Relaxed structures: In3As2Sb

Superlattices of In3As2Sb and In3As2P were built with (0001) interfaces. Each has n planes of Sb and then n of P, and n was varied. Indices refer to the conventional cell of the ordered crystal (P3m1). On the cubic axes of the simpler crystal in which As and Sb aren't told apart, (0001) is of the type {111}. Each stands free: its atoms and lattice relaxed, so the two kinds of layer share one in-plane lattice. The two pure crystals are given unstrained, in the same structure.

In6As4SbP (P3m1), 2 + 2 superlattice, relaxed in PBEsol (VASP):
{"group": "P3m1", "cell": {"a": 4.333, "c": 42.488}, "sites": [["As", "1b", "1/3", "2/3", 0.0911], ["As", "1b", "1/3", "2/3", 0.3339], ["As", "1b", "1/3", "2/3", 0.5766], ["As", "1b", "1/3", "2/3", 0.8338], ["As", "1c", "2/3", "1/3", 0.1734], ["As", "1c", "2/3", "1/3", 0.4162], ["As", "1c", "2/3", "1/3", 0.659], ["As", "1c", "2/3", "1/3", 0.9163], ["In", "1a", 0, 0, 0.1939], ["In", "1a", 0, 0, 0.4365], ["In", "1a", 0, 0, 0.6793], ["In", "1a", 0, 0, 0.9367], ["In", "1b", "1/3", "2/3", 0.0294], ["In", "1b", "1/3", "2/3", 0.2718], ["In", "1b", "1/3", "2/3", 0.5144], ["In", "1b", "1/3", "2/3", 0.772], ["In", "1c", "2/3", "1/3", 0.1114], ["In", "1c", "2/3", "1/3", 0.3542], ["In", "1c", "2/3", "1/3", 0.5968], ["In", "1c", "2/3", "1/3", 0.8541], ["P", "1a", 0, 0, 0.254], ["P", "1a", 0, 0, 0.4967], ["Sb", "1a", 0, 0, 0.0029], ["Sb", "1a", 0, 0, 0.7456]]}

In3As2P (P3m1), relaxed in PBEsol (VASP):
{"group": "P3m1", "cell": {"a": 4.257, "c": 10.436}, "sites": [["As", "1b", "1/3", "2/3", 0.669], ["As", "1c", "2/3", "1/3", 0.3297], ["In", "1a", 0, 0, 0.7565], ["In", "1b", "1/3", "2/3", 0.4169], ["In", "1c", "2/3", "1/3", 0.0771], ["P", "1a", 0, 0, 0.0008]]}
